Pb2In2Se5 (P-3m1)

This crystal was built from Pb2Bi2Se5 (P-3m1) by replacing Bi by In.

VASP relaxed the cell in rev-vdW-DF2, with PBE PAW potentials (Se, In_d, Pb_d), a 450 eV cutoff, Gaussian smearing of 0.02 eV. That geometry also served for the hybrid HSE06 (VASP). A copy was also relaxed with r2SCAN+rVV10 (VASP) and LDA (GPAW).

Computing times, on virtual CPUs of a shared server
Method | k-points | One run
rev-vdW-DF2 (VASP) | 7×7×2 | not given
LDA (GPAW) | 7×7×2 | 2 min on 2 CPUs
r2SCAN+rVV10 (VASP) | 7×7×2 | not given
HSE06 (VASP) | 4×4×1 | not given
One run is the wall time to compute the 9-atom cell from scratch, at fixed geometry with those k-points, plus any analysis of its bands, orbitals and charges, which differs between methods.

Spin-orbit coupling is left out of the properties listed below, though the crystal holds Pb.

data_Pb2In2Se5
_symmetry_space_group_name_H-M 'P-3m1'
_symmetry_Int_Tables_number 164
_cell_length_a 4.132
_cell_length_b 4.132
_cell_length_c 16.569
_cell_angle_alpha 90
_cell_angle_beta 90
_cell_angle_gamma 120
loop_
_atom_site_label
_atom_site_fract_x
_atom_site_fract_y
_atom_site_fract_z
Se1 0.3333 0.6667 0.4148
Se2 0.6667 0.3333 0.2284
Se3 0 0 0
Pb1 0.3333 0.6667 0.1139
In1 0 0 0.3369

In has 6 Se at 2.71 to 2.99 Å; Pb has 6 Se at 3.04 to 3.05 Å.

Property | Method and value
Band gap (eV) | rev-vdW-DF2 gives 0.06, HSE06 gives 0.57, r2SCAN+rVV10 gives 0.30, LDA gives 0.00
Formation energy (eV/atom) | rev-vdW-DF2 gives −0.502, LDA gives −0.482
Volume per atom (Å³) | rev-vdW-DF2 gives 27.22, r2SCAN+rVV10 gives 26.99, LDA gives 25.41
Highest TO phonon at Γ (cm⁻¹) | rev-vdW-DF2 gives 182, r2SCAN+rVV10 gives 193

G0W0@PBEsol in the program VASP has no result, as it needs a gap in the underlying bands, and they have none.

At 0 K, rev-vdW-DF2 finds no imaginary vibration at the zone centre.